Relaxed structures: In3Ga2AlSb6

In In3Ga2AlSb6, one In atom in 9 (site 3 of 3) was replaced by Mg, Sn or Pb. All runs used one cell of 36 atoms, in which the atoms and the lattice relaxed.

In3Ga2AlSb6 (P3m1), relaxed in r2SCAN (VASP):
{"group": "P3m1", "cell": {"a": 4.494, "c": 22.072}, "sites": [["Al", "1a", 0, 0, 0.5002], ["Ga", "1b", "1/3", "2/3", 0.6587], ["Ga", "1c", "2/3", "1/3", 0.3418], ["In", "1a", 0, 0, 0.9993], ["In", "1b", "1/3", "2/3", 0.1745], ["In", "1c", "2/3", "1/3", 0.8241], ["Sb", "1a", 0, 0, 0.3787], ["Sb", "1a", 0, 0, 0.8715], ["Sb", "1b", "1/3", "2/3", 0.0465], ["Sb", "1b", "1/3", "2/3", 0.5377], ["Sb", "1c", "2/3", "1/3", 0.2213], ["Sb", "1c", "2/3", "1/3", 0.6959]]}

Mg substituting for In (site 3 of 3) in In3Ga2AlSb6 (P3m1), 1 in 9, relaxed in r2SCAN (VASP):
{"group": "P31m", "cell": {"a": 7.749, "c": 22.134}, "sites": [["Al", "3c", 0, 0.3333, 0.4996], ["Ga", "1a", 0, 0, 0.6579], ["Ga", "2b", "1/3", "2/3", 0.658], ["Ga", "3c", 0, 0.6644, 0.3403], ["In", "2b", "1/3", "2/3", 0.1783], ["In", "3c", 0, 0.3333, 0.9996], ["In", "3c", 0, 0.6677, 0.8237], ["Mg", "1a", 0, 0, 0.171], ["Sb", "1a", 0, 0, 0.0456], ["Sb", "1a", 0, 0, 0.5376], ["Sb", "2b", "1/3", "2/3", 0.0485], ["Sb", "2b", "1/3", "2/3", 0.5376], ["Sb", "3c", 0, 0.3322, 0.3788], ["Sb", "3c", 0, 0.3348, 0.8718], ["Sb", "3c", 0, 0.6669, 0.6959], ["Sb", "3c", 0, 0.6756, 0.2212]]}

Mg substituting for In (site 3 of 3) in In3Ga2AlSb6 (P3m1), 1 in 9, relaxed in PBEsol (VASP):
{"group": "P31m", "cell": {"a": 7.727, "c": 22.01}, "sites": [["Al", "3c", 0, 0.6666, 0.5], ["Ga", "1a", 0, 0, 0.3415], ["Ga", "2b", "1/3", "2/3", 0.3411], ["Ga", "3c", 0, 0.3353, 0.6591], ["In", "2b", "1/3", "2/3", 0.8213], ["In", "3c", 0, 0.3318, 0.1768], ["In", "3c", 0, 0.6654, 0.0007], ["Mg", "1a", 0, 0, 0.8302], ["Sb", "1a", 0, 0, 0.4622], ["Sb", "1a", 0, 0, 0.9558], ["Sb", "2b", "1/3", "2/3", 0.462], ["Sb", "2b", "1/3", "2/3", 0.9512], ["Sb", "3c", 0, 0.3239, 0.7787], ["Sb", "3c", 0, 0.3329, 0.3045], ["Sb", "3c", 0, 0.6646, 0.1284], ["Sb", "3c", 0, 0.6676, 0.6214]]}

Sn substituting for In (site 3 of 3) in In3Ga2AlSb6 (P3m1), 1 in 9, relaxed in r2SCAN (VASP):
{"group": "P31m", "cell": {"a": 7.821, "c": 22.027}, "sites": [["Al", "3c", 0, 0.6669, 0.5012], ["Ga", "1a", 0, 0, 0.6599], ["Ga", "2b", "1/3", "2/3", 0.6597], ["Ga", "3c", 0, 0.3326, 0.3442], ["In", "2b", "1/3", "2/3", 0.173], ["In", "3c", 0, 0.3338, 0.8235], ["In", "3c", 0, 0.6649, 0.9981], ["Sb", "1a", 0, 0, 0.0447], ["Sb", "1a", 0, 0, 0.5381], ["Sb", "2b", "1/3", "2/3", 0.0452], ["Sb", "2b", "1/3", "2/3", 0.5379], ["Sb", "3c", 0, 0.3338, 0.6951], ["Sb", "3c", 0, 0.337, 0.2223], ["Sb", "3c", 0, 0.6669, 0.379], ["Sb", "3c", 0, 0.6673, 0.8702], ["Sn", "1a", 0, 0, 0.175]]}

Sn substituting for In (site 3 of 3) in In3Ga2AlSb6 (P3m1), 1 in 9, relaxed in PBEsol (VASP):
{"group": "P31m", "cell": {"a": 7.787, "c": 21.912}, "sites": [["Al", "3c", 0, 0.3331, 0.5014], ["Ga", "1a", 0, 0, 0.66], ["Ga", "2b", "1/3", "2/3", 0.6598], ["Ga", "3c", 0, 0.6678, 0.3445], ["In", "2b", "1/3", "2/3", 0.1727], ["In", "3c", 0, 0.3349, 0.998], ["In", "3c", 0, 0.666, 0.8234], ["Sb", "1a", 0, 0, 0.0448], ["Sb", "1a", 0, 0, 0.5381], ["Sb", "2b", "1/3", "2/3", 0.045], ["Sb", "2b", "1/3", "2/3", 0.5379], ["Sb", "3c", 0, 0.3326, 0.8701], ["Sb", "3c", 0, 0.3334, 0.3788], ["Sb", "3c", 0, 0.6625, 0.2225], ["Sb", "3c", 0, 0.6661, 0.695], ["Sn", "1a", 0, 0, 0.1751]]}

Pb substituting for In (site 3 of 3) in In3Ga2AlSb6 (P3m1), 1 in 9, relaxed in r2SCAN (VASP):
{"group": "P31m", "cell": {"a": 7.824, "c": 22.104}, "sites": [["Al", "3c", 0, 0.3327, 0.5012], ["Ga", "1a", 0, 0, 0.6595], ["Ga", "2b", "1/3", "2/3", 0.6592], ["Ga", "3c", 0, 0.6661, 0.3445], ["In", "2b", "1/3", "2/3", 0.1731], ["In", "3c", 0, 0.3364, 0.9975], ["In", "3c", 0, 0.6669, 0.8234], ["Pb", "1a", 0, 0, 0.1747], ["Sb", "1a", 0, 0, 0.041], ["Sb", "1a", 0, 0, 0.5385], ["Sb", "2b", "1/3", "2/3", 0.0453], ["Sb", "2b", "1/3", "2/3", 0.538], ["Sb", "3c", 0, 0.3327, 0.3795], ["Sb", "3c", 0, 0.3338, 0.8699], ["Sb", "3c", 0, 0.6545, 0.2236], ["Sb", "3c", 0, 0.6665, 0.6954]]}

Pb substituting for In (site 3 of 3) in In3Ga2AlSb6 (P3m1), 1 in 9, relaxed in PBEsol (VASP):
{"group": "P31m", "cell": {"a": 7.796, "c": 21.949}, "sites": [["Al", "3c", 0, 0.3328, 0.5017], ["Ga", "1a", 0, 0, 0.6601], ["Ga", "2b", "1/3", "2/3", 0.6598], ["Ga", "3c", 0, 0.6661, 0.345], ["In", "2b", "1/3", "2/3", 0.1728], ["In", "3c", 0, 0.3364, 0.9973], ["In", "3c", 0, 0.6667, 0.8232], ["Pb", "1a", 0, 0, 0.1748], ["Sb", "1a", 0, 0, 0.0412], ["Sb", "1a", 0, 0, 0.5386], ["Sb", "2b", "1/3", "2/3", 0.045], ["Sb", "2b", "1/3", "2/3", 0.538], ["Sb", "3c", 0, 0.3326, 0.3794], ["Sb", "3c", 0, 0.3335, 0.8696], ["Sb", "3c", 0, 0.6549, 0.2236], ["Sb", "3c", 0, 0.6665, 0.6949]]}
